Relaxed structures: MgMn5S3Se3

Biaxial strain was applied to MgMn5S3Se3 in the (10-10) plane. Positive strain is tensile. Indices refer to the conventional cell of the ordered crystal (P3m1). The atoms and the rest of the lattice relaxed, so that the only stress is the imposed one.

MgMn5S3Se3 (P3m1), -3% biaxial strain in the (10-10) plane, spin-polarized, relaxed in PBE (VASP):
{"group": "Cm", "cell": {"a": 7.372, "b": 3.989, "c": 19.335, "beta": 90.02}, "sites": [["Mg", "2a", 0.334, 0, 0.0003], ["Mn", "2a", 0.165, 0.5, 0.8426], ["Mn", "2a", 0.1655, 0.5, 0.4901], ["Mn", "2a", 0.1675, 0.5, 0.1577], ["Mn", "2a", 0.3332, 0, 0.6664], ["Mn", "2a", 0.3353, 0, 0.3339], ["S", "2a", 0.159, 0.5, 0.9662], ["S", "2a", 0.3407, 0, 0.4589], ["S", "2a", 0.3426, 0, 0.1268], ["Se", "2a", 0.157, 0.5, 0.6228], ["Se", "2a", 0.1589, 0.5, 0.29], ["Se", "2a", 0.3413, 0, 0.7983]]}

MgMn5S3Se3 (P3m1), -1.5% biaxial strain in the (10-10) plane, spin-polarized, relaxed in PBE (VASP):
{"group": "Cm", "cell": {"a": 7.246, "b": 4.051, "c": 19.634, "beta": 90.0}, "sites": [["Mg", "2a", 0.3336, 0, 0.0008], ["Mn", "2a", 0.1653, 0.5, 0.8431], ["Mn", "2a", 0.166, 0.5, 0.4913], ["Mn", "2a", 0.1667, 0.5, 0.1585], ["Mn", "2a", 0.3338, 0, 0.6672], ["Mn", "2a", 0.3348, 0, 0.3345], ["S", "2a", 0.1627, 0.5, 0.9653], ["S", "2a", 0.337, 0, 0.4581], ["S", "2a", 0.3376, 0, 0.126], ["Se", "2a", 0.1623, 0.5, 0.6223], ["Se", "2a", 0.1632, 0.5, 0.2894], ["Se", "2a", 0.337, 0, 0.7976]]}

MgMn5S3Se3 (P3m1), +1.5% biaxial strain in the (10-10) plane, spin-polarized, relaxed in PBE (VASP):
{"group": "Cm", "cell": {"a": 7.0, "b": 4.174, "c": 20.232, "beta": 90.01}, "sites": [["Mg", "2a", 0.3331, 0, 0.0015], ["Mn", "2a", 0.1668, 0.5, 0.1601], ["Mn", "2a", 0.1673, 0.5, 0.4931], ["Mn", "2a", 0.1681, 0.5, 0.8439], ["Mn", "2a", 0.3318, 0, 0.3356], ["Mn", "2a", 0.3327, 0, 0.6686], ["S", "2a", 0.1708, 0.5, 0.9637], ["S", "2a", 0.329, 0, 0.1245], ["S", "2a", 0.3295, 0, 0.4568], ["Se", "2a", 0.1702, 0.5, 0.2884], ["Se", "2a", 0.1711, 0.5, 0.6215], ["Se", "2a", 0.3296, 0, 0.7965]]}

MgMn5S3Se3 (P3m1), +3% biaxial strain in the (10-10) plane, spin-polarized, relaxed in PBE (VASP):
{"group": "Cm", "cell": {"a": 6.88, "b": 4.236, "c": 20.531, "beta": 90.0}, "sites": [["Mg", "2a", 0.1672, 0.5, 0.9982], ["Mn", "2a", 0.1678, 0.5, 0.3308], ["Mn", "2a", 0.1691, 0.5, 0.6641], ["Mn", "2a", 0.3307, 0, 0.1559], ["Mn", "2a", 0.3323, 0, 0.5062], ["Mn", "2a", 0.3337, 0, 0.8392], ["S", "2a", 0.1744, 0.5, 0.5438], ["S", "2a", 0.1758, 0.5, 0.8761], ["S", "2a", 0.3251, 0, 0.037], ["Se", "2a", 0.1744, 0.5, 0.2039], ["Se", "2a", 0.3242, 0, 0.3788], ["Se", "2a", 0.3254, 0, 0.712]]}

MgMn5S3Se3 (P3m1), +3% biaxial strain in the (10-10) plane, other dimensions held, spin-polarized, relaxed in PBE (VASP):
{"group": "Cm", "cell": {"a": 7.123, "b": 4.236, "c": 20.531, "beta": 90.0}, "sites": [["Mg", "2a", 0.1667, 0.5, 0.0013], ["Mn", "2a", 0.1674, 0.5, 0.6685], ["Mn", "2a", 0.1677, 0.5, 0.3354], ["Mn", "2a", 0.3322, 0, 0.8435], ["Mn", "2a", 0.333, 0, 0.4932], ["Mn", "2a", 0.3334, 0, 0.1603], ["S", "2a", 0.1697, 0.5, 0.4566], ["S", "2a", 0.1701, 0.5, 0.1244], ["S", "2a", 0.3299, 0, 0.9633], ["Se", "2a", 0.1699, 0.5, 0.7967], ["Se", "2a", 0.3298, 0, 0.6219], ["Se", "2a", 0.3301, 0, 0.2889]]}
